Relaxed structures: ScNi2

One point defect at a time was put into ScNi2: Sc vacancy; Ni vacancy. The perfect cell has 24 atoms. Its lattice was held, and the atoms relaxed.

ScNi2 (Fd-3m), relaxed in r2SCAN (VASP):
{"group": "Fd-3m", "origin": 2, "cell": {"a": 6.855}, "sites": [["Ni", "16d", 0, 0, 0.5], ["Sc", "8a", 0.125, 0.125, 0.125]]}

A neutral Sc vacancy in ScNi2 (Fd-3m), 24-atom cell, relaxed in r2SCAN (VASP):
{"group": "P-43m", "cell": {"a": 6.855}, "sites": [["Ni", "4e", 0.3773, 0.3773, 0.6227], ["Ni", "12i", 0.1316, 0.1316, 0.6159], ["Sc", "3c", 0, 0.5, 0.5], ["Sc", "4e", 0.2092, 0.2092, 0.2092]]}

A neutral Sc vacancy in ScNi2 (Fd-3m), 24-atom cell, relaxed in PBEsol (VASP):
{"group": "P-43m", "cell": {"a": 6.813}, "sites": [["Ni", "4e", 0.3771, 0.3771, 0.6229], ["Ni", "12i", 0.1312, 0.1312, 0.6164], ["Sc", "3c", 0, 0.5, 0.5], ["Sc", "4e", 0.2106, 0.2106, 0.2106]]}

A neutral Ni vacancy in ScNi2 (Fd-3m), 24-atom cell, relaxed in r2SCAN (VASP):
{"group": "R-3m", "cell": {"a": 9.695, "c": 11.873}, "sites": [["Ni", "9e", 0, 0.5, 0], ["Ni", "18g", 0, 0.2515, 0.5], ["Ni", "18h", 0.0821, 0.1643, 0.1658], ["Sc", "6c", 0, 0, 0.3765], ["Sc", "18h", 0.0009, 0.5005, 0.3759]]}

A neutral Ni vacancy in ScNi2 (Fd-3m), 24-atom cell, relaxed in PBEsol (VASP):
{"group": "R-3m", "cell": {"a": 9.635, "c": 11.8}, "sites": [["Ni", "9e", 0, 0.5, 0], ["Ni", "18g", 0, 0.2513, 0.5], ["Ni", "18h", 0.0823, 0.1645, 0.1652], ["Sc", "6c", 0, 0, 0.3762], ["Sc", "18h", 0.0008, 0.5004, 0.3759]]}
